Relaxed structures: AlGaAs2

In AlGaAs2, every As atom was replaced by N, P or Sb. Each began in the structure of AlGaAs2, and the atoms and the lattice relaxed within its symmetry.

AlGaP2 (P-4m2), relaxed in LDA:
{"group": "P-4m2", "cell": {"a": 3.83, "c": 5.411}, "sites": [["Al", "1a", 0, 0, 0], ["Ga", "1c", 0.5, 0.5, 0.5], ["P", "2g", 0, 0.5, 0.7492]]}

AlGaP2 (P-4m2), held on the lattice of AlGaAs2, relaxed in LDA:
{"group": "P-4m2", "cell": {"a": 3.974, "c": 5.612}, "sites": [["Al", "1a", 0, 0, 0], ["Ga", "1c", 0.5, 0.5, 0.5], ["P", "2g", 0, 0.5, 0.7498]]}
